LiAgCl2 (P-4m2)

The starting structure is a calculated one from the Alexandria database (agm003167104).

We optimised the atoms and lattice with plane-wave PBEsol in our DFT code, keeping the symmetry. We then ran the hybrid HSE06 (Quantum ESPRESSO) and MGGAC (VASP) on the result. For comparison we relaxed it with the machine-learned potential PET-MAD-S 1.6.

Computing times, on virtual CPUs of a shared AMD EPYC server
Method | k-points | One run
PBEsol (our DFT code) | 7×7×5 | 17 s on 1 CPU
MGGAC (VASP) | 7×7×5 | not given
r2SCAN (VASP) | 7×7×5 | not given
HSE06 (Quantum ESPRESSO) | 4×4×3 | not given
RPA@r2SCAN (VASP) | n/a | not given
PET-MAD-S 1.6 | n/a | under 1 s on 1 CPU
One run is the wall time to compute the 4-atom cell from scratch, at fixed geometry with those k-points, plus any analysis of its bands, orbitals and charges, which differs between methods. The RPA's time for a cell covers about twenty starts of its program, on the primitive cell and several k-meshes, which count as one run.

MGGAC is a meta-GGA whose exchange comes from a model hole and depends on the kinetic energy density alone.

Band gap (eV): PBEsol gives 2.44, HSE06 gives 3.95, MGGAC gives 3.34
Formation energy (eV/atom): PBEsol gives −1.139, PET-MAD-S 1.6 gives −1.345
Volume per atom (Å³): PBEsol gives 22.68, PET-MAD-S 1.6 gives 23.44
Mean static permittivity: PBEsol gives 5.5
Bulk modulus (GPa): PBEsol gives 30, PET-MAD-S 1.6 gives 30
Harmonic-mean electron mass (m_e): PBEsol gives 0.399, MGGAC gives 0.450
Harmonic-mean hole mass (m_e): PBEsol gives 1.56, MGGAC gives 2.01
Mean electronic permittivity: PBEsol gives 3.23
Shear modulus (GPa): PBEsol gives 5, PET-MAD-S 1.6 gives 3
Debye temperature from elasticity (K): PBEsol gives 142, PET-MAD-S 1.6 gives 121
Highest TO phonon at Γ (cm⁻¹): PBEsol gives 322, PET-MAD-S 1.6 gives 347

In PBEsol the gap is direct; the valence edge is mainly Cl p and Ag d; the conduction edge is mainly Ag s and Cl s. The hybrid M05-2X in the program VASP has no result, as it failed a test of convergence. The cohesive energies that follow leave out zero-point motion and spin-orbit coupling. Auxiliary-field quantum Monte Carlo (AFQMC, in our DFT code with VASP) gives a cohesive energy of 3.15 ± 0.05 eV/atom at the PBEsol geometry, while PBEsol gives 3.12, r2SCAN gives 3.08, Hartree-Fock gives 2.21 and the RPA on Hartree-Fock's orbitals gives 2.92.

At 0 K, PBEsol finds no imaginary vibration at the zone centre. The RPA's numerical error is about 5 meV per atom in a crystal with a clear gap and 15 in one without, or at times three times that, so it doesn't resolve smaller differences. In RPA@r2SCAN (VASP), at the PBEsol geometry and so with some strain energy, this crystal's formation energy from the elements is −1.309 eV/atom.

The crystal is tetragonal, P-4m2 (No. 115), with a = 4.023 Å, c = 5.606 Å. Its sites are Li 1a (0, 0, 0); Cl 2g (0, 1/2, 0.223); Ag 1c (1/2, 1/2, 1/2). Li has 4 Cl at 2.37 Å; Ag has 4 Cl at 2.54 Å.